Ba2CdAs2 (Ibam)

This crystal was built from Ba2MgAs2 (Ibam; itself a constructed crystal) by replacing Mg by Cd.

Structure relaxed by HSE06 in the program VASP. Also run on that structure: MS0 (VASP). Relaxed separately: r2SCAN (VASP) and the machine-learned potential PET-OMAD-S.

Computing times, on virtual CPUs of a shared AMD EPYC server
Method | k-points | One run
HSE06 (VASP) | 2×2×2 | not given
r2SCAN (VASP) | 5×5×5 | not given
MS0 (VASP) | 5×5×5 | not given
GLLB-SC (GPAW) | 5×5×5 | 15 min on 2 CPUs
DD-RSH-CAM (VASP) | 3×3×3 | not given
PET-OMAD-S | n/a | under 1 s on 1 CPU
One run is the wall time to compute the 10-atom cell from scratch, at fixed geometry with those k-points, plus any analysis of its bands, orbitals and charges, which differs between methods. One run of DD-RSH-CAM (VASP) leaves out the run for its permittivity. Semilocal runs correct the energies, forces and stresses of HSE06 (VASP) for a coarse k-mesh, and a single run's time leaves them out.

MS0 is the first meta-GGA “made simple”. MS0 typically makes a semiconductor's gap 0.6 eV too narrow. The HSE06 k-mesh is coarse, which can put its gap about 0.1 eV off.

The crystal is orthorhombic (Ibam). Its primitive cell in POSCAR format:
Ba2CdAs2
1.0
-3.6051 6.7553 3.3645
3.6051 -6.7553 3.3645
3.6051 6.7553 -3.3645
Cd As Ba
2 4 4
Direct
0.75 0.75 0
0.25 0.25 0
0.6127 0.7188 0.3315
0.3873 0.2812 0.6685
0.8873 0.2188 0.1061
0.1127 0.7812 0.8939
0.8601 0.6832 0.5433
0.1399 0.3168 0.4567
0.6399 0.1832 0.8231
0.3601 0.8168 0.1769

At 0 K, PET-OMAD-S finds no imaginary vibration in a supercell of 80 atoms.

Property | HSE06 | r2SCAN | PET-OMAD-S | MS0
Band gap (eV) | 1.32 | 1.00 | n/a | 1.04
Formation energy (eV/atom) | −1.064 | −1.126 | −0.896 | n/a
Volume per atom (Å³) | 32.77 | 32.91 | 31.76 | n/a
Bulk modulus (GPa) | n/a | n/a | 39 | n/a
Harmonic-mean electron mass (m_e) | n/a | 0.545 | n/a | 0.616
Harmonic-mean hole mass (m_e) | n/a | 0.43 | n/a | 0.51

In HSE06 the gap is indirect; the valence edge is mainly As p. GLLB-SC in the program GPAW disagrees on the band gap, giving 1.76 eV. PBEsol in the program GPAW disagrees on the band gap, giving 0.57 eV.

A sample of this composition has been made, with a cell that fits Cmc21 (Wang et al., 2011).